Relaxed structures: Ta2Si

In Ta2Si, every Si atom was replaced by Ni or Ge. Each began in the structure of Ta2Si, and the atoms and the lattice relaxed within its symmetry.

Ta2Si (I4/mcm), relaxed in rMS-RPBEl (VASP):
{"group": "I4/mcm", "cell": {"a": 6.16, "c": 5.056}, "sites": [["Si", "4a", 0, 0, 0.25], ["Ta", "8h", 0.1633, 0.3367, 0.5]]}

Ta2Si (I4/mcm), relaxed in vdW-DF-C09 (SIESTA):
{"group": "I4/mcm", "cell": {"a": 6.15, "c": 5.049}, "sites": [["Si", "4a", 0, 0, 0.25], ["Ta", "8h", 0.1623, 0.3377, 0.5]]}

Ta2Ni (I4/mcm), relaxed in rMS-RPBEl (VASP):
{"group": "I4/mcm", "cell": {"a": 6.181, "c": 4.824}, "sites": [["Ni", "4a", 0, 0, 0.25], ["Ta", "8h", 0.1589, 0.3411, 0]]}

Ta2Ge (I4/mcm), relaxed in LDA (GPAW):
{"group": "I4/mcm", "cell": {"a": 6.116, "c": 5.186}, "sites": [["Ge", "4a", 0, 0, 0.25], ["Ta", "8h", 0.1599, 0.3401, 0.5]]}

Ta2Ge (I4/mcm), relaxed in r2SCAN+rVV10 (VASP):
{"group": "I4/mcm", "cell": {"a": 6.188, "c": 5.248}, "sites": [["Ge", "4a", 0, 0, 0.25], ["Ta", "8h", 0.1607, 0.3393, 0.5]]}

Ta2Ge (I4/mcm), relaxed in rMS-RPBEl (VASP):
{"group": "I4/mcm", "cell": {"a": 6.177, "c": 5.236}, "sites": [["Ge", "4a", 0, 0, 0.25], ["Ta", "8h", 0.1609, 0.3391, 0.5]]}

Ta2Ge (I4/mcm), relaxed in vdW-DF-C09 (SIESTA):
{"group": "I4/mcm", "cell": {"a": 6.17, "c": 5.249}, "sites": [["Ge", "4a", 0, 0, 0.25], ["Ta", "8h", 0.1591, 0.3409, 0.5]]}

Ta2Ni (I4/mcm), held on the lattice of Ta2Si, relaxed in r2SCAN (VASP):
{"group": "I4/mcm", "cell": {"a": 6.176, "c": 5.048}, "sites": [["Ni", "4a", 0, 0, 0.25], ["Ta", "8h", 0.1595, 0.3405, 0.5]]}

Ta2Ni (I4/mcm), held on the lattice of Ta2Si, relaxed in LDA (GPAW):
{"group": "I4/mcm", "cell": {"a": 6.094, "c": 5.013}, "sites": [["Ni", "4a", 0, 0, 0.25], ["Ta", "8h", 0.1594, 0.3406, 0.5]]}

Ta2Ni (I4/mcm), held on the lattice of Ta2Si, relaxed in rMS-RPBEl (VASP):
{"group": "I4/mcm", "cell": {"a": 6.16, "c": 5.056}, "sites": [["Ni", "4a", 0, 0, 0.25], ["Ta", "8h", 0.1594, 0.3406, 0.5]]}
